Computed properties of ZrTiNbAu (P4mm)

ZrTiNbAu was modelled from HfTiNbAu (P4mm) by replacing Hf by Zr.

The geometry is from r2SCAN (our DFT code, 500 eV cutoff) under symmetry constraints. Values from the hybrid HSE06 (our DFT code), PBEsol (our DFT code) and the machine-learned potential PET-OMat-S follow a separate relaxation.

Computing times, on virtual CPUs of a shared Intel Xeon server
Method | k-points | One run
r2SCAN (our DFT code) | 11×11×6 | 90 s on 1 CPU
PBEsol (our DFT code) | 11×11×6 | 62 s on 1 CPU
r2SCAN+SOC (VASP) | 11×11×6 | not given
rSCAN (VASP) | 11×11×6 | not given
HSE06 (our DFT code) | 9×9×5 | 2.7 min on 2 CPUs
PET-OMat-S | n/a | under 1 s on 1 CPU
PBEsol+DMFT (w2dynamics) | 16×16×8 | not given
One run is the wall time to compute the 4-atom cell from scratch, at fixed geometry with those k-points, plus any analysis of its bands, orbitals and charges, which differs between methods. DMFT's k-points and times are for primitive cells, which can have fewer atoms, and one run covers its bands and all the iterations of its loop.

HSE06 tends to make a metal's bands too wide and its moments too large, so a GGA is often nearer to measurement. The density of states is a broadened average over interpolated bands, and can be 20% or more from the value at the Fermi level itself.

Formation energy (eV/atom): r2SCAN gives −0.281, HSE06 gives −0.231, PBEsol gives −0.287, PET-OMat-S gives −0.282
Volume per atom (Å³): r2SCAN gives 18.51, HSE06 gives 18.49, PBEsol gives 17.96, PET-OMat-S gives 18.76
Bulk modulus (GPa): PBEsol gives 146, PET-OMat-S gives 128
Density of states at E_F (states/eV per atom): r2SCAN gives 1.00, HSE06 gives 0.79, PBEsol gives 1.03
Shear modulus (GPa): PBEsol gives 44, PET-OMat-S gives 39
Debye temperature from elasticity (K): PBEsol gives 268, PET-OMat-S gives 257
Highest phonon at Γ (cm⁻¹): r2SCAN gives 246, PBEsol gives 249, PET-OMat-S gives 244

It has no band gap in r2SCAN, and the states at the Fermi level are mainly Ti d, Nb d and Zr d. It has none in HSE06 either. Dynamical mean-field theory (PBEsol+DMFT in w2dynamics; U = 3 eV and J = 0.48 eV on Nb d; U = 3.7 eV and J = 0.57 eV on Ti d) describes the paramagnet at 600 K. Such results depend on U and J. The paramagnet is a Fermi liquid. It has a mass enhancement of 1.1 and no large unscreened d moment.

At 0 K, r2SCAN finds no imaginary vibration at the zone centre.

data_ZrTiNbAu
_symmetry_space_group_name_H-M 'P4mm'
_symmetry_Int_Tables_number 99
_cell_length_a 3.359
_cell_length_b 3.359
_cell_length_c 6.562
_cell_angle_alpha 90
_cell_angle_beta 90
_cell_angle_gamma 90
loop_
_atom_site_label
_atom_site_fract_x
_atom_site_fract_y
_atom_site_fract_z
Ti1 0 0 0.4865
Nb1 0.5 0.5 0.2621
Zr1 0 0 0.0002
Au1 0.5 0.5 0.7337